Relaxed structures: TaN

The outermost plane of Ta on both faces of a (10-10) film of TaN was replaced by Nb, Mo or W. The film has 10 atoms in its cell. They relaxed, at the in-plane lattice that an earlier step gave it.

A (10-10) film of TaN, about 8 Å thick, with Mo for the outermost Ta, spin-polarized, relaxed in PBEsol (VASP):
10
Lattice="5.1785 0 0 0 2.8963 0 0 0 18.5947" pbc="T T F"
N 1.043 0 6.572
Mo 2.466 1.448 6.626
N 3.657 0 7.525
Ta 0.006 1.448 7.785
N 0.586 0 9.297
Ta 2.645 0 9.297
Ta 0.006 1.448 10.809
N 3.657 0 11.07
N 1.043 0 12.022
Mo 2.466 1.448 11.968
